Computed properties of Na2LiI3Br6 (C2/m)

This crystal was modelled from KIBr2 (R-3m) by replacing K by Na, then replacing 33.3% of the Na by Li in an ordered pattern.

PBEsol: plane-wave DFT (our DFT code), gave the structure
HSE06: hybrid DFT (VASP), relaxed for itself
PET-OMat-S: machine-learned potential, relaxed for itself

Computing times, on virtual CPUs of a shared AMD EPYC server
Method | k-points | One run
PBEsol (our DFT code) | 4×4×3 | 43 s on 1 CPU
HSE06 (VASP) | 2×2×2 | not given
HSE06 (our DFT code) | 2×2×2 | 88 s on 1 CPU
PET-OMat-S | n/a | under 1 s on 1 CPU
One run is the wall time to compute the 12-atom cell from scratch, at fixed geometry with those k-points, plus any analysis of its bands, orbitals and charges, which differs between methods. Semilocal runs correct the energies, forces and stresses of HSE06 (VASP) and HSE06 (our DFT code) for a coarse k-mesh, and a single run's time leaves them out.

Spin-orbit coupling is left out of the properties listed below, though the crystal holds I. The formation energy's elemental references include the Br2 molecule and the I2 molecule. The HSE06 k-mesh is coarse, which can put its gap about 0.05 eV off.

The crystal is monoclinic (C2/m). Its primitive cell in POSCAR format:
Na2LiI3Br6
1.0
0.0348 -7.6916 -0.0417
-6.609 -3.8157 -0.0834
-2.2774 -1.3149 -8.1448
Li Na Br I
1 2 6 3
Direct
0 0 0
0.3307 0.3346 0
0.6693 0.6654 0
0 0.3675 0.8334
0.3126 0.7509 0.833
0.6874 0.0635 0.833
0.3126 0.9365 0.167
0.6874 0.2491 0.167
0 0.6325 0.1666
0 0.5 0.5
0.318 0.841 0.5
0.682 0.159 0.5

Property | PBEsol | HSE06 | PET-OMat-S
Band gap (eV) | 0.97 | 2.24 | n/a
Formation energy (eV/atom) | −0.973 | −0.938 | −0.964
Volume per atom (Å³) | 34.47 | 35.99 | 37.13
Bulk modulus (GPa) | n/a | n/a | 13
Harmonic-mean electron mass (m_e) | 0.359 | 0.395 | n/a

In PBEsol the gap is indirect; the valence edge is mainly I p; the conduction edge is mainly I p and Br p. PBEsol in the program VASP has no result, as it relaxes the crystal to another structure. PBEsol in the program GPAW has no result, as it relaxes the crystal to another structure.

At 0 K, PBEsol finds almost no stiffness against one strain.